Crystal record: BaNi2P2O8 (R-3)

The starting structure is Materials Project mp-18909.

Method
VASP relaxed the atoms and the lattice in PBE+U, with PBE PAW potentials (O, P, Ni_pv, Ba_sv_GW), a 520 eV cutoff, Gaussian smearing of 0.05 eV, U = 6.2 eV on Ni d and 5×5×5 k-points along the computed cell's own vectors. r2SCAN was run once at that geometry, with no U, from the same starting spins. The spins are collinear and spin–orbit coupling is left out, so no moment has an orbital part. An atom's moment is the part within a sphere round it, so the atoms' moments needn't add up to the cell's. In a test, such moments on V to Ni lay typically 0.2 to 0.4 μB from measured ordered moments. In a test, a search of spin orders like the one below ended with antiparallel spins for three in four known antiferromagnets, and with parallel ones for seven in eight ferromagnets.

Computing times, on virtual CPUs of a shared Intel Xeon server
Method | k-points | Work | Runs | Total CPU time
PBE+U (VASP) | 5×5×5 | 1 cell of 13 atoms, relaxed | 6 | 2.2 h
r2SCAN (VASP) | 5×5×5 | 1 cell of 13 atoms, fixed geometry | 1 | 13 min
A total includes any relaxation, mostly from another method's geometry, and further runs for band edges, spin states, other properties or references, whose cells and meshes can differ.

The PBE+U formation energy is against the pure elements, each relaxed by the same method but with no U on Ni. It includes the fitted corrections of Wang et al. (2021) that the Materials Project uses: −0.687 eV for each O and −2.541 eV for each Ni. In a test on known compounds, such values lay typically 0.05 eV per atom from measured enthalpies, and over 0.18 in one case of ten. It doesn't show whether the crystal is stable against other compounds.

Structure
The crystal is trigonal (R-3). Its 13-atom cell in extended XYZ format, in Å:
13
Lattice="2.4245 4.1994 0 -2.4245 4.1994 0 0 -2.7996 7.8807" pbc="T T T"
O 0 2.8 0.689
O 0 2.8 7.192
O 1.488 2.761 5.159
O -0.711 4.107 5.159
O -0.777 1.53 5.159
O -1.488 2.838 2.721
O 0.711 1.492 2.721
O 0.777 4.069 2.721
P 0 2.8 2.218
P 0 2.8 5.663
Ni 0 0 3.995
Ni 0 5.599 3.886
Ba 0 0 0

Spin moments in μB, in the same order of atoms:
PBE+U: 0.00 0.00 0.00 0.00 0.00 0.00 0.00 0.00 0.00 0.00 1.80 −1.80 0.00
r2SCAN: 0.00 0.00 0.00 0.00 0.00 0.00 0.00 0.00 0.00 0.00 1.71 −1.71 0.00

Results
Net spin moment of the 13-atom cell: PBE+U gives 0.00 μB, r2SCAN gives 0.00 μB
Formation energy: PBE+U gives −2.559 eV/atom
Volume: PBE+U gives 12.34 Å³ per atom

In PBE+U the state given has antiparallel spins that cancel, and a gap at the computed k-points. Its spins started with sizes of 3 μB on Ni. The crystal was first relaxed from a start with parallel spins, and two other patterns of signs were then tried at that geometry. The lower lay 5 meV per atom of Ni below the first state, so it was relaxed in its turn and is the one given. The first had parallel spins, with a net moment of 4.00 μB for this cell. So small a difference leaves the true order open. The relaxation kept the symmetry of the atoms and their starting spins. Any distortions of under 0.02 Å were then averaged out.

Experiment
The measured lattice constant a is 4.8 Å (Faza et al., 2001; one of 2 reports), while PBE+U gives 4.849 Å. The measured lattice constant c is 23.273 Å (Faza et al., 2001; one of 2 reports), while PBE+U gives 23.642 Å. The measured ordered moment of Ni is 2 μB at 4 K (Regnault et al., 1980; it includes the orbital moment), while PBE+U gives 1.80 μB.